Magnetic moments of RbCrSe2O6 (P63mc)

The starting structure is that of RbScSe2O6 (P63mc), with Sc replaced by Cr.

Method
VASP relaxed the atoms and the lattice in PBE+U, with PBE PAW potentials (O, Cr_pv, Se, Rb_sv), a 520 eV cutoff, Gaussian smearing of 0.05 eV, U = 3.7 eV on Cr d and 5×5×2 k-points along the computed cell's own vectors. r2SCAN was run once at that geometry, with no U, from the same starting spins. Its potential for Cr has the 3p shell in the core. The spins are collinear and spin–orbit coupling is left out, so no moment has an orbital part. An atom's moment is the part within a sphere round it, so the atoms' moments needn't add up to the cell's. In a test, such moments on V to Ni lay typically 0.2 to 0.4 μB from measured ordered moments. In a test, a search of spin orders like the one below ended with antiparallel spins for three in four known antiferromagnets, and with parallel ones for seven in eight ferromagnets.

Computing times, on virtual CPUs of a shared server
Method | k-points | Work | Runs | Total CPU time
PBE+U (VASP) | 5×5×2 | 1 cell of 20 atoms, relaxed | 3 | 30 min
r2SCAN (VASP) | 5×5×2 | 1 cell of 20 atoms, fixed geometry | 1 | 29 min
A total includes any relaxation, mostly from another method's geometry, and further runs for band edges, spin states, other properties or references, whose cells and meshes can differ.

The PBE+U formation energy is against the pure elements, each relaxed by the same method but with no U on Cr. It includes the fitted corrections of Wang et al. (2021) that the Materials Project uses: −0.687 eV for each O and −1.999 eV for each Cr. In a test on known compounds, such values lay typically 0.05 eV per atom from measured enthalpies, and over 0.18 in one case of ten. It doesn't show whether the crystal is stable against other compounds.

Structure
The crystal is hexagonal, P63mc (No. 186), with a = 5.526 Å, c = 12.807 Å. These and the sites are of the conventional cell, and the computed one has 20 atoms.

Element | Site | Position | Spin moment in PBE+U (μB) | Spin moment in r2SCAN (μB)
O | 6c | 0.0018, 0.5009, 0.2988 | 0.00 | 0.01
O | 6c | 0.3207, 0.1604, 0.4876 | −0.02 | −0.01
Cr | 2b | 2/3, 1/3, 0.3964 | 2.94 | 2.87
Se | 2b | 1/3, 2/3, 0.2478 | 0.00 | 0.00
Se | 2a | 0, 0, 0.4224 | 0.02 | 0.02
Rb | 2b | 2/3, 1/3, 0.0911 | 0.00 | 0.00

Results
Property | Method and value
Net spin moment of the 20-atom cell | PBE+U gives 6.00 μB, r2SCAN gives 6.00 μB
Formation energy | PBE+U gives −1.732 eV/atom
Volume | PBE+U gives 16.93 Å³ per atom

In PBE+U the state given has parallel spins, and a gap at the computed k-points. Its spins started with sizes of 4 μB on Cr. The crystal was first relaxed from a start with parallel spins, and one other pattern of signs was then tried at that geometry. The first state is the one given. The other had antiparallel spins that cancel, and lay within 1 meV per atom of Cr of it, above or below. So small a difference leaves the true order open. The relaxation kept the symmetry of the atoms and their starting spins. Any distortions of under 0.02 Å were then averaged out.